Cubic Li4HF3 from first principles

The starting structure is a calculated one from the Alexandria database (agm003562560).

How was it computed?
We optimised the atoms and lattice with plane-wave r2SCAN in our DFT code, keeping the symmetry. For comparison we relaxed it with the hybrid HSE06 (our DFT code), PBEsol (our DFT code) and the machine-learned potential PET-MAD-S 1.6.

Computing times, on virtual CPUs of a shared AMD EPYC server
Method | k-points | One run
r2SCAN (our DFT code) | 6×6×6 | 12 s on 1 CPU
PBEsol (our DFT code) | 6×6×6 | 6.6 s on 1 CPU
TM (VASP) | 6×6×6 | not given
r2SCAN+D4 (our DFT code) | 6×6×6 | 5.8 s on 1 CPU
DD-r2SCANH (our DFT code) | 4×4×4 | 24 s on 1 CPU
HSE06 (our DFT code) | 4×4×4 | 18 s on 1 CPU
PET-MAD-S 1.6 | n/a | under 1 s on 1 CPU
One run is the wall time to compute the 8-atom cell from scratch, at fixed geometry with those k-points, plus any analysis of its bands, orbitals and charges, which differs between methods. One run of DD-r2SCANH (our DFT code) leaves out the run for its permittivity. Semilocal runs correct the energies, forces and stresses of HSE06 (our DFT code) for a coarse k-mesh, and a single run's time leaves them out.

The HSE06 k-mesh is coarse, which can put its gap about 0.05 eV off.

Where are the atoms?
The crystal is cubic (Pm-3m). Its primitive cell in POSCAR format:
Li4HF3
1.0
2.8271 0 2.8271
2.8271 0 -2.8271
0 3.9982 0
H Li F
1 4 3
Direct
0.5 0.5 0.5
0 0 0
0 0.5 0.5
0.5 0 0.5
0.5 0.5 0
0.5 0 0
0 0.5 0
0 0 0.5

What is known of its stability?
At 0 K, r2SCAN finds no imaginary vibration at the zone centre.

What does the calculation predict?
Property | r2SCAN | HSE06 | PBEsol | PET-MAD-S 1.6
Band gap (eV) | 7.87 | 8.60 | 6.83 | n/a
Formation energy (eV/atom) | −2.482 | −2.395 | −2.315 | −2.510
Volume per atom (Å³) | 7.99 | 8.07 | 8.06 | 7.98
Mean static permittivity | 9.2 | n/a | 9.9 | n/a
Bulk modulus (GPa) | n/a | 63 | 62 | 64
Harmonic-mean electron mass (m_e) | 1.231 | 1.201 | 1.249 | n/a
Harmonic-mean hole mass (m_e) | 2.11 | 2.03 | 1.94 | n/a
Long-wavelength refractive index | 1.49 | n/a | 1.54 | n/a
Shear modulus (GPa) | n/a | 49 | 49 | 52
Debye temperature from elasticity (K) | n/a | 770 | 767 | 795

In r2SCAN the gap is direct. The hybrid DD-r2SCANH in our DFT code disagrees on the band gap, giving 11.49 eV.